Relaxed structures: InS

In InS, one S atom in 16 was replaced by Cr, Pd or Pb. All runs used one cell of 32 atoms, in which the atoms and the lattice relaxed.

Cr substituting for S in InS (Pnnm), 1 in 16, spin-polarized, relaxed in PBEsol:
32
Lattice="-8.4485 0.0452 0 4.2243 -0.0226 7.912 -0.047 10.7574 0" pbc="T T T"
In -8.008 1.078 0
In -3.72 1.375 0
S -8.393 3.897 0
S -4.136 3.856 0
Cr -0.571 6.132 0
S -4.272 7.069 0
In -0.461 9.005 0
In -4.738 9.547 0
In -6.937 6.761 1.827
S -6.316 1.663 1.94
S -2.063 1.66 1.982
In -1.63 4.125 2.005
In -5.846 4.151 1.973
In -2.646 6.815 2.01
S -6.382 9.24 1.965
S -2.158 9.269 2.039
In 0.511 1.343 3.924
S 0.057 3.837 3.941
S -4.265 7.018 3.945
In -4.692 9.513 3.912
In -3.713 1.366 3.988
S -4.167 3.859 3.971
S -0.041 6.995 3.967
In -0.468 9.491 4
S 2.162 1.637 5.93
In -1.622 4.128 5.939
In 2.594 4.102 5.907
In 1.578 6.793 5.902
S -2.158 9.217 5.947
S 2.066 9.247 5.873
S -2.092 1.641 5.972
In -2.713 6.739 6.085

Pd substituting for S in InS (Pnnm), 1 in 16, relaxed in PBEsol:
32
Lattice="-8.5319 0.0512 0 4.2659 -0.0256 7.8581 -0.0524 10.6775 0" pbc="T T T"
In -8.088 1.117 0
In -3.753 1.359 0
S -8.398 3.801 0
S -4.251 3.825 0
Pd -0.517 6.263 0
S -4.34 7.017 0
In -0.463 8.98 0
In -4.838 9.477 0
In -7.068 6.676 1.843
S -2.092 1.681 1.945
In -5.934 4.117 1.942
In -1.548 4.135 1.935
In -2.638 6.751 1.919
S -6.401 1.641 1.963
S -6.468 9.13 1.963
S -2.156 9.198 1.99
In 0.51 1.328 3.944
In -3.756 1.354 3.914
S -4.25 3.834 3.91
S 0.016 3.808 3.948
S -4.275 6.961 3.885
In -4.764 9.433 3.9
S -0.009 6.936 3.973
In -0.498 9.407 3.959
S -2.135 1.616 5.895
S 2.173 1.655 5.913
In -1.669 4.092 5.916
In 2.718 4.11 5.923
In 1.628 6.725 5.939
S -2.202 9.104 5.895
S 2.11 9.173 5.868
In -2.802 6.65 6.015

Pd substituting for S in InS (Pnnm), 1 in 16, relaxed in r2SCAN (doubtful: it relaxed to a cell whose proportions differ from the given one's by over 8%):
32
Lattice="-9.5283 0.0061 0 4.7641 -0.0031 7.8982 -0.0029 10.5389 0" pbc="T T T"
In -8.94 1.121 0
In -4.118 1.281 0
S -4.931 3.668 0
S -0.27 3.727 0
Pd -0.077 6.25 0
S -4.56 6.941 0
In -0.388 8.89 0
In -5.358 9.325 0
In -7.789 6.567 1.896
S -2.136 8.944 1.938
S -7.37 1.694 1.958
S -2.562 1.667 1.985
In -6.512 4.064 1.968
In -1.809 4.063 2.013
In -2.991 6.594 1.992
S -6.949 8.944 1.964
In 0.613 1.284 3.941
S -0.19 3.675 3.948
S 0.205 6.936 3.932
In -0.617 9.314 3.941
In -4.151 1.287 3.957
S -4.954 3.678 3.951
S -4.559 6.939 3.967
In -5.381 9.317 3.957
S -2.606 1.691 5.94
S 2.202 1.663 5.913
In -1.748 4.061 5.931
In 2.955 4.06 5.885
In 1.773 6.591 5.906
S -2.185 8.941 5.935
In -3.025 6.564 6.002
S 2.628 8.941 5.96

Pb substituting for S in InS (Pnnm), 1 in 16, relaxed in PBEsol:
32
Lattice="-8.7598 0.1069 0 4.3799 -0.0535 8.0453 -0.1005 10.7503 0" pbc="T T T"
In -3.894 1.332 0
In -8.283 1.461 0
S -4.394 3.805 0
S -0.185 3.864 0
Pb -8.638 6.877 0
S -4.405 7.062 0
In -5.065 9.5 0
In -0.827 9.55 0
In -2.774 6.781 1.942
S -6.612 1.669 1.965
S -2.317 1.671 2.042
In -1.767 4.133 2.04
S -6.624 9.163 2.026
In -5.956 4.094 2.069
S -2.311 9.246 2.129
In -7.037 6.644 2.317
S -0.03 3.758 3.929
S -4.415 7.041 3.908
In 0.53 1.301 3.954
In -4.964 9.525 3.975
In -3.85 1.354 4.092
S -4.41 3.812 4.117
S -0.035 6.988 4.138
In -0.584 9.472 4.071
In -2.657 6.59 5.728
S 2.069 9.192 5.917
S 2.063 1.617 6.003
In -1.576 4.041 5.977
In 2.613 4.08 6.005
S -2.244 9.11 6.02
S -2.232 1.615 6.08
In 1.606 6.727 6.103
